Relaxed structures: IrPt2Cu3

The amount of Ga in IrPt2Cu3 was varied, by putting it in place of one Pt atom (next to 6 Cu and 6 Pt) in cells of 24 and 12 atoms. In each cell the atoms and the lattice relaxed.

IrPt2Cu3 (P3m1), spin-polarized, relaxed in PBE (GPAW):
{"group": "P3m1", "cell": {"a": 2.709, "c": 13.152}, "sites": [["Cu", "1b", "1/3", "2/3", 0.5918], ["Cu", "1c", "2/3", "1/3", 0.0814], ["Cu", "1c", "2/3", "1/3", 0.7448], ["Ir", "1b", "1/3", "2/3", 0.2448], ["Pt", "1b", "1/3", "2/3", 0.9129], ["Pt", "1c", "2/3", "1/3", 0.4243]]}

Ga substituting for Pt (next to 6 Cu and 6 Pt) in IrPt2Cu3 (P3m1), 12.5% Ga, spin-polarized, relaxed in PBE (GPAW):
{"group": "P3m1", "cell": {"a": 5.412, "c": 13.117}, "sites": [["Cu", "1a", 0, 0, 0.5924], ["Cu", "1c", "2/3", "1/3", 0.0812], ["Cu", "1c", "2/3", "1/3", 0.7459], ["Cu", "3d", 0.0003, 0.5002, 0.5924], ["Cu", "3d", 0.1668, 0.3337, 0.7461], ["Cu", "3d", 0.167, 0.3341, 0.0797], ["Ga", "1a", 0, 0, 0.9136], ["Ir", "1a", 0, 0, 0.2428], ["Ir", "3d", 0.0006, 0.5003, 0.2445], ["Pt", "1c", "2/3", "1/3", 0.4244], ["Pt", "3d", 0.1666, 0.3331, 0.4244], ["Pt", "3d", 0.5005, 0.001, 0.9128]]}

Ga substituting for Pt (next to 6 Cu and 6 Pt) in IrPt2Cu3 (P3m1), 25% Ga, spin-polarized, relaxed in PBE (GPAW):
12
Lattice="2.7216 0 0 -1.3608 2.3569 0 0 0 25.9637" pbc="T T T"
Cu 1.361 0.786 1.074
Ir 0 1.571 3.213
Pt 1.361 0.786 5.548
Cu 0 1.571 7.744
Cu 1.361 0.786 9.771
Ga 0 1.571 11.86
Cu 1.361 0.786 13.94
Ir 0 1.571 16.096
Pt 1.361 0.786 18.434
Cu 0 1.571 20.63
Cu 1.361 0.786 22.637
Pt 0 1.571 24.835
